Relaxed structures: Ca3Au2Zn2Sb4

In Ca3Au2Zn2Sb4, one Ca atom in 9 (12-fold site) was replaced by Mg, Ba or Lu. All runs used one cell of 33 atoms, in which the atoms and the lattice relaxed.

Mg substituting for Ca (12-fold site) in Ca3Au2Zn2Sb4 (P-3m1), 1 in 9, relaxed in r2SCAN:
{"group": "P-31m", "cell": {"a": 7.927, "c": 15.496}, "sites": [["Au", "6k", 0, 0.3401, 0.8532], ["Ca", "2c", "1/3", "2/3", 0], ["Ca", "2e", 0, 0, 0.2642], ["Ca", "4h", "1/3", "2/3", 0.2642], ["Mg", "1a", 0, 0, 0], ["Sb", "6k", 0, 0.3262, 0.124], ["Sb", "6k", 0, 0.3334, 0.6127], ["Zn", "6k", 0, 0.3335, 0.434]]}

Mg substituting for Ca (12-fold site) in Ca3Au2Zn2Sb4 (P-3m1), 1 in 9, relaxed in PBEsol:
{"group": "P-31m", "cell": {"a": 7.885, "c": 15.151}, "sites": [["Au", "6k", 0, 0.3398, 0.8466], ["Ca", "2c", "1/3", "2/3", 0], ["Ca", "2e", 0, 0, 0.264], ["Ca", "4h", "1/3", "2/3", 0.265], ["Mg", "1a", 0, 0, 0], ["Sb", "6k", 0, 0.3264, 0.122], ["Sb", "6k", 0, 0.3332, 0.6134], ["Zn", "6k", 0, 0.3335, 0.4318]]}

Ba substituting for Ca (12-fold site) in Ca3Au2Zn2Sb4 (P-3m1), 1 in 9, relaxed in r2SCAN:
{"group": "P-31m", "cell": {"a": 7.973, "c": 15.748}, "sites": [["Au", "6k", 0, 0.3287, 0.8429], ["Ba", "1a", 0, 0, 0], ["Ca", "2c", "1/3", "2/3", 0], ["Ca", "2e", 0, 0, 0.2696], ["Ca", "4h", "1/3", "2/3", 0.2695], ["Sb", "6k", 0, 0.3333, 0.6102], ["Sb", "6k", 0, 0.3402, 0.1333], ["Zn", "6k", 0, 0.3331, 0.4345]]}

Ba substituting for Ca (12-fold site) in Ca3Au2Zn2Sb4 (P-3m1), 1 in 9, relaxed in PBEsol:
{"group": "P-31m", "cell": {"a": 7.934, "c": 15.332}, "sites": [["Au", "6k", 0, 0.3293, 0.8385], ["Ba", "1a", 0, 0, 0], ["Ca", "2c", "1/3", "2/3", 0], ["Ca", "2e", 0, 0, 0.2702], ["Ca", "4h", "1/3", "2/3", 0.2697], ["Sb", "6k", 0, 0.3334, 0.6108], ["Sb", "6k", 0, 0.3397, 0.1321], ["Zn", "6k", 0, 0.3331, 0.4317]]}

Lu substituting for Ca (12-fold site) in Ca3Au2Zn2Sb4 (P-3m1), 1 in 9, relaxed in r2SCAN:
33
Lattice="6.8325 -3.9793 -0.0098 -6.8325 -3.9793 -0.0098 0 -0.0365 -15.4022" pbc="T T T"
Sb -2.163 -6.638 -13.525
Sb 2.151 -6.638 -13.525
Sb -0.006 -2.742 -13.517
Au -4.536 -5.34 -13.335
Au 4.525 -5.34 -13.335
Au -0.006 -5.308 -12.451
Ca -2.445 -3.919 -11.335
Ca 2.434 -3.919 -11.335
Ca -0.006 -0.191 -11.328
Sb -0.006 -5.326 -9.538
Sb -2.268 -1.368 -9.38
Sb 2.257 -1.368 -9.38
Zn -2.247 -6.652 -8.788
Zn 2.235 -6.652 -8.788
Zn -0.006 -2.741 -8.828
Zn -0.006 -5.254 -6.599
Zn -2.247 -1.344 -6.637
Zn 2.235 -1.344 -6.637
Sb -2.268 -6.628 -6.045
Sb 2.257 -6.628 -6.045
Sb -0.006 -2.669 -5.887
Ca -0.006 -7.804 -4.096
Ca -2.446 -4.077 -4.089
Ca 2.434 -4.077 -4.089
Au -0.006 -2.688 -2.976
Au -4.536 -2.657 -2.09
Au 4.525 -2.657 -2.09
Sb -0.006 -5.253 -1.907
Sb -2.162 -1.359 -1.898
Sb 2.151 -1.359 -1.898
Ca -2.258 -3.98 -0.011
Ca 2.246 -3.98 -0.011
Lu 6.827 -3.979 -0.011

Lu substituting for Ca (12-fold site) in Ca3Au2Zn2Sb4 (P-3m1), 1 in 9, relaxed in PBEsol:
33
Lattice="6.8156 -3.9613 -0.0076 -6.8156 -3.9613 -0.0076 0 -0.0286 -14.9963" pbc="T T T"
Sb -2.178 -6.6 -13.184
Sb 2.166 -6.6 -13.184
Sb -0.006 -2.712 -13.189
Au -4.535 -5.306 -12.94
Au 4.523 -5.306 -12.94
Au -0.006 -5.278 -12.213
Ca -2.422 -3.908 -11.023
Ca 2.411 -3.908 -11.023
Ca -0.006 -0.163 -11.019
Sb -0.006 -5.297 -9.303
Sb -2.261 -1.358 -9.133
Sb 2.249 -1.358 -9.133
Zn -2.244 -6.617 -8.6
Zn 2.233 -6.617 -8.6
Zn -0.006 -2.72 -8.604
Zn -0.006 -5.233 -6.406
Zn -2.244 -1.335 -6.414
Zn 2.233 -1.335 -6.414
Sb -2.261 -6.595 -5.881
Sb 2.249 -6.595 -5.881
Sb -0.006 -2.655 -5.711
Ca -0.006 -7.791 -3.995
Ca -2.421 -4.044 -3.991
Ca 2.41 -4.044 -3.991
Au -0.006 -2.675 -2.797
Au -4.534 -2.646 -2.077
Au 4.523 -2.646 -2.077
Sb -0.006 -5.242 -1.827
Sb -2.178 -1.351 -1.831
Sb 2.166 -1.351 -1.831
Ca -2.257 -3.962 -0.01
Ca 2.246 -3.962 -0.01
Lu 6.81 -3.961 -0.009
